Relaxed structures: Mg2Si

The amount of Nb in Mg2Si was varied, by putting it in place of one Mg atom in cells of 60, 39 and 24 atoms. In each cell the atoms and the lattice relaxed.

Mg2Si (Fm-3m), relaxed in HISS (our DFT code):
{"group": "Fm-3m", "cell": {"a": 6.331}, "sites": [["Mg", "8c", 0.25, 0.25, 0.25], ["Si", "4a", 0, 0, 0]]}

Nb substituting for Mg in Mg2Si (Fm-3m), 2.5% Nb, spin-polarized, relaxed in r2SCAN (our DFT code):
{"group": "I-4", "cell": {"a": 14.146, "c": 12.661}, "sites": [["Mg", "2a", 0, 0, 0], ["Mg", "2c", 0, 0.5, 0.25], ["Mg", "2d", 0, 0.5, 0.75], ["Mg", "4e", 0, 0, 0.2494], ["Mg", "4f", 0, 0.5, 0.0005], ["Mg", "8g", 0.0988, 0.7019, 0.2519], ["Mg", "8g", 0.0988, 0.201, 0.7502], ["Mg", "8g", 0.0994, 0.7, 0.0003], ["Mg", "8g", 0.1, 0.2008, 0.4999], ["Mg", "8g", 0.1001, 0.1996, 0.0001], ["Mg", "8g", 0.1002, 0.6998, 0.7504], ["Mg", "8g", 0.1008, 0.6995, 0.5018], ["Mg", "8g", 0.1017, 0.2001, 0.2495], ["Nb", "2b", 0, 0, 0.5], ["Si", "8g", 0.0484, 0.8551, 0.3794], ["Si", "8g", 0.0498, 0.35, 0.6246], ["Si", "8g", 0.0499, 0.8501, 0.8749], ["Si", "8g", 0.0507, 0.3498, 0.1257], ["Si", "8g", 0.2489, 0.7501, 0.1257]]}

Nb substituting for Mg in Mg2Si (Fm-3m), 2.5% Nb, spin-polarized, relaxed in PBEsol (our DFT code):
{"group": "I-4", "cell": {"a": 14.117, "c": 12.623}, "sites": [["Mg", "2a", 0, 0, 0], ["Mg", "2c", 0, 0.5, 0.25], ["Mg", "2d", 0, 0.5, 0.75], ["Mg", "4e", 0, 0, 0.2495], ["Mg", "4f", 0, 0.5, 0.0009], ["Mg", "8g", 0.0984, 0.7027, 0.2528], ["Mg", "8g", 0.0989, 0.2012, 0.7502], ["Mg", "8g", 0.099, 0.7, 0.0002], ["Mg", "8g", 0.1001, 0.2013, 0.4999], ["Mg", "8g", 0.1002, 0.1995, 0.0003], ["Mg", "8g", 0.1002, 0.6998, 0.7504], ["Mg", "8g", 0.1011, 0.6993, 0.5021], ["Mg", "8g", 0.1018, 0.2001, 0.2496], ["Nb", "2b", 0, 0, 0.5], ["Si", "8g", 0.048, 0.8569, 0.3816], ["Si", "8g", 0.0496, 0.8503, 0.8745], ["Si", "8g", 0.0498, 0.3501, 0.6246], ["Si", "8g", 0.0507, 0.3497, 0.126], ["Si", "8g", 0.2484, 0.7498, 0.1256]]}

Nb substituting for Mg in Mg2Si (Fm-3m), 3.85% Nb, spin-polarized, relaxed in r2SCAN (our DFT code):
{"group": "R3", "cell": {"a": 16.117, "c": 10.958}, "sites": [["Mg", "3a", 0, 0, 0.2929], ["Mg", "9b", 0.0257, 0.4349, 0.4544], ["Mg", "9b", 0.0259, 0.4362, 0.9553], ["Mg", "9b", 0.0509, 0.8722, 0.1236], ["Mg", "9b", 0.0514, 0.8717, 0.6216], ["Mg", "9b", 0.1016, 0.7455, 0.9538], ["Mg", "9b", 0.1028, 0.7447, 0.4536], ["Mg", "9b", 0.1795, 0.0513, 0.9554], ["Mg", "9b", 0.181, 0.0522, 0.4553], ["Nb", "3a", 0, 0, 0.7882], ["Si", "3a", 0, 0, 0.5463], ["Si", "9b", 0.0258, 0.4359, 0.2053], ["Si", "9b", 0.0494, 0.8757, 0.869], ["Si", "9b", 0.1015, 0.7432, 0.2043], ["Si", "9b", 0.1798, 0.0518, 0.2058]]}

Nb substituting for Mg in Mg2Si (Fm-3m), 3.85% Nb, spin-polarized, relaxed in PBEsol (our DFT code) (doubtful):
{"group": "R3", "cell": {"a": 16.086, "c": 10.915}, "sites": [["Mg", "3a", 0, 0, 0.2943], ["Mg", "9b", 0.0259, 0.4348, 0.4548], ["Mg", "9b", 0.0261, 0.4363, 0.9551], ["Mg", "9b", 0.0509, 0.8724, 0.124], ["Mg", "9b", 0.0513, 0.8717, 0.6214], ["Mg", "9b", 0.1011, 0.7464, 0.953], ["Mg", "9b", 0.1028, 0.745, 0.4534], ["Mg", "9b", 0.1799, 0.0515, 0.9554], ["Mg", "9b", 0.1813, 0.0525, 0.4553], ["Nb", "3a", 0, 0, 0.7882], ["Si", "3a", 0, 0, 0.5494], ["Si", "9b", 0.026, 0.4361, 0.2057], ["Si", "9b", 0.0487, 0.8774, 0.8681], ["Si", "9b", 0.1013, 0.743, 0.204], ["Si", "9b", 0.1799, 0.052, 0.2058]]}

Nb substituting for Mg in Mg2Si (Fm-3m), 6.25% Nb, spin-polarized, relaxed in r2SCAN (our DFT code):
{"group": "F-43m", "cell": {"a": 12.633}, "sites": [["Mg", "4b", 0, 0, 0.5], ["Mg", "4c", 0.25, 0.25, 0.25], ["Mg", "4d", 0.25, 0.25, 0.75], ["Mg", "24f", 0, 0, 0.2502], ["Mg", "24g", 0.0013, 0.25, 0.75], ["Nb", "4a", 0, 0, 0], ["Si", "16e", 0.122, 0.122, 0.122], ["Si", "16e", 0.1248, 0.1248, 0.6248]]}

Nb substituting for Mg in Mg2Si (Fm-3m), 6.25% Nb, spin-polarized, relaxed in PBEsol (our DFT code) (doubtful):
{"group": "F-43m", "cell": {"a": 12.584}, "sites": [["Mg", "4b", 0, 0, 0.5], ["Mg", "4c", 0.25, 0.25, 0.25], ["Mg", "4d", 0.25, 0.25, 0.75], ["Mg", "24f", 0, 0, 0.251], ["Mg", "24g", 0.0015, 0.25, 0.75], ["Nb", "4a", 0, 0, 0], ["Si", "16e", 0.12, 0.12, 0.12], ["Si", "16e", 0.1247, 0.1247, 0.6247]]}

Nb substituting for Mg in Mg2Si (Fm-3m), 6.25% Nb, spin-polarized, relaxed in LDA (GPAW) (doubtful):
{"group": "F-43m", "cell": {"a": 12.453}, "sites": [["Mg", "4b", 0, 0, 0.5], ["Mg", "4c", 0.25, 0.25, 0.25], ["Mg", "4d", 0.25, 0.25, 0.75], ["Mg", "24f", 0, 0, 0.2509], ["Mg", "24g", 0.0015, 0.25, 0.75], ["Nb", "4a", 0, 0, 0], ["Si", "16e", 0.1202, 0.1202, 0.1202], ["Si", "16e", 0.1247, 0.1247, 0.6247]]}
